Computed properties of CrFeCoCd (F-43m)

CrFeCoCd was modelled from CrFeCoZn (F-43m; itself made from Fe2CoGa by substitution) by replacing Zn by Cd.

We optimised the atoms and lattice with plane-wave PBEsol in GPAW, keeping the symmetry. We then ran r2SCAN (GPAW) on the result. For comparison we relaxed it with the machine-learned potential PET-OMat-S and LDA (Quantum ESPRESSO).

Computing times, on virtual CPUs of a shared Intel Xeon server
Method | k-points | One run
PBEsol (GPAW) | 12×12×12 | 95 s on 6 CPUs
LDA (Quantum ESPRESSO) | 12×12×12 | not given
r2SCAN (GPAW) | 12×12×12 | 5.6 min on 6 CPUs
PET-OMat-S | n/a | under 1 s on 1 CPU
One run is the wall time to compute the 4-atom cell from scratch, at fixed geometry with those k-points, plus any analysis of its bands, orbitals and charges, which differs between methods.

The Fermi velocity is from interpolated bands, which at times puts it 10 to 20% too low. The density of states is a broadened average over interpolated bands, and can be 20% or more from the value at the Fermi level itself. The spins were started parallel, and another order may lie lower.

Property | PBEsol | PET-OMat-S | r2SCAN | LDA
Formation energy (eV/atom) | 0.509 | 0.507 | n/a | n/a
Spin moment per atom (μB) | 1.79 | n/a | 1.96 | 1.71
Volume per atom (Å³) | 13.63 | 14.62 | n/a | 13.03
Bulk modulus (GPa) | n/a | 133 | n/a | n/a
Density of states at E_F (states/eV per atom) | 1.15 | n/a | 0.61 | 1.31
Mean Fermi velocity (10⁵ m/s) | 1.3 | n/a | 3.0 | 1.2

It has no band gap in PBEsol, and the states at the Fermi level are mainly Cr d and Fe d.

At 0 K, PET-OMat-S finds a vibration that is very soft or unstable. In PBEsol it is unstable against its elements.

The crystal is cubic, F-43m (No. 216), with a = 6.019 Å. Its sites are Cr 4c (1/4, 1/4, 1/4); Fe 4d (1/4, 1/4, 3/4); Co 4a (0, 0, 0); Cd 4b (0, 0, 1/2).